Relaxed structures: MgGeO2

In MgGeO2, every Ge atom was replaced by Zn or Pb. Each began in the structure of MgGeO2, and the atoms and the lattice relaxed within its symmetry.

MgGeO2 (C2/m), unstable to distortion according to a learned potential, relaxed in PBE (VASP):
{"group": "C2/m", "cell": {"a": 4.358, "b": 4.255, "c": 10.939, "beta": 91.77}, "sites": [["Ge", "4i", 0.1827, 0, 0.3802], ["Mg", "4i", 0.2424, 0.5, 0.9058], ["O", "4i", 0.2428, 0, 0.9013], ["O", "4i", 0.2466, 0, 0.5638]]}

MgZnO2 (P4/nmm), relaxed in PBE (VASP):
{"group": "P4/nmm", "origin": 2, "cell": {"a": 3.038, "c": 8.588}, "sites": [["Mg", "2c", 0.25, 0.25, 0.6253], ["O", "2c", 0.25, 0.25, 0.3784], ["O", "2c", 0.25, 0.25, 0.8722], ["Zn", "2c", 0.25, 0.25, 0.1257]]}
